Relaxed structures: NbSe2

In NbSe2, one Nb atom in 12 (site 1 of 2) was replaced by Zn, Ge or As. All runs used one cell of 36 atoms, in which the atoms and the lattice relaxed.

Zn substituting for Nb (site 1 of 2) in NbSe2 (P63/mmc), 1 in 12, relaxed in r2SCAN+D3(BJ):
{"group": "P-31m", "cell": {"a": 6.06, "c": 24.812}, "sites": [["Nb", "1b", 0, 0, 0.5], ["Nb", "2c", "1/3", "2/3", 0], ["Nb", "2d", "1/3", "2/3", 0.5], ["Nb", "2e", 0, 0, 0.2492], ["Nb", "4h", "1/3", "2/3", 0.2494], ["Se", "6k", 0, 0.3332, 0.6843], ["Se", "6k", 0, 0.3333, 0.434], ["Se", "6k", 0, 0.3336, 0.8169], ["Se", "6k", 0, 0.3379, 0.0644], ["Zn", "1a", 0, 0, 0]]}

Zn substituting for Nb (site 1 of 2) in NbSe2 (P63/mmc), 1 in 12, relaxed in rVV10:
{"group": "P-31m", "cell": {"a": 6.147, "c": 24.963}, "sites": [["Nb", "1b", 0, 0, 0.5], ["Nb", "2c", "1/3", "2/3", 0], ["Nb", "2d", "1/3", "2/3", 0.5], ["Nb", "2e", 0, 0, 0.249], ["Nb", "4h", "1/3", "2/3", 0.2492], ["Se", "6k", 0, 0.3332, 0.6837], ["Se", "6k", 0, 0.3333, 0.4331], ["Se", "6k", 0, 0.3337, 0.8179], ["Se", "6k", 0, 0.3392, 0.0654], ["Zn", "1a", 0, 0, 0]]}

Ge substituting for Nb (site 1 of 2) in NbSe2 (P63/mmc), 1 in 12, relaxed in r2SCAN+D3(BJ):
{"group": "P-31m", "cell": {"a": 6.084, "c": 24.8}, "sites": [["Ge", "1a", 0, 0, 0], ["Nb", "1b", 0, 0, 0.5], ["Nb", "2c", "1/3", "2/3", 0], ["Nb", "2d", "1/3", "2/3", 0.5], ["Nb", "2e", 0, 0, 0.2496], ["Nb", "4h", "1/3", "2/3", 0.2499], ["Se", "6k", 0, 0.3331, 0.6841], ["Se", "6k", 0, 0.3333, 0.4342], ["Se", "6k", 0, 0.3339, 0.8164], ["Se", "6k", 0, 0.3344, 0.0637]]}

Ge substituting for Nb (site 1 of 2) in NbSe2 (P63/mmc), 1 in 12, relaxed in rVV10:
{"group": "P-31m", "cell": {"a": 6.179, "c": 24.904}, "sites": [["Ge", "1a", 0, 0, 0], ["Nb", "1b", 0, 0, 0.5], ["Nb", "2c", "1/3", "2/3", 0], ["Nb", "2d", "1/3", "2/3", 0.5], ["Nb", "2e", 0, 0, 0.2493], ["Nb", "4h", "1/3", "2/3", 0.2495], ["Se", "6k", 0, 0.3332, 0.6835], ["Se", "6k", 0, 0.3333, 0.4333], ["Se", "6k", 0, 0.3337, 0.8176], ["Se", "6k", 0, 0.3415, 0.0653]]}

As substituting for Nb (site 1 of 2) in NbSe2 (P63/mmc), 1 in 12, relaxed in r2SCAN+D3(BJ):
{"group": "P-31m", "cell": {"a": 6.081, "c": 24.721}, "sites": [["As", "1a", 0, 0, 0], ["Nb", "1b", 0, 0, 0.5], ["Nb", "2c", "1/3", "2/3", 0], ["Nb", "2d", "1/3", "2/3", 0.5], ["Nb", "2e", 0, 0, 0.2487], ["Nb", "4h", "1/3", "2/3", 0.2493], ["Se", "6k", 0, 0.3328, 0.6846], ["Se", "6k", 0, 0.3332, 0.434], ["Se", "6k", 0, 0.3345, 0.8173], ["Se", "6k", 0, 0.336, 0.0645]]}

As substituting for Nb (site 1 of 2) in NbSe2 (P63/mmc), 1 in 12, relaxed in rVV10:
{"group": "P-31m", "cell": {"a": 6.171, "c": 24.931}, "sites": [["As", "1a", 0, 0, 0], ["Nb", "1b", 0, 0, 0.5], ["Nb", "2c", "1/3", "2/3", 0], ["Nb", "2d", "1/3", "2/3", 0.5], ["Nb", "2e", 0, 0, 0.2487], ["Nb", "4h", "1/3", "2/3", 0.2493], ["Se", "6k", 0, 0.3329, 0.6839], ["Se", "6k", 0, 0.3333, 0.4332], ["Se", "6k", 0, 0.3344, 0.8179], ["Se", "6k", 0, 0.3399, 0.0656]]}
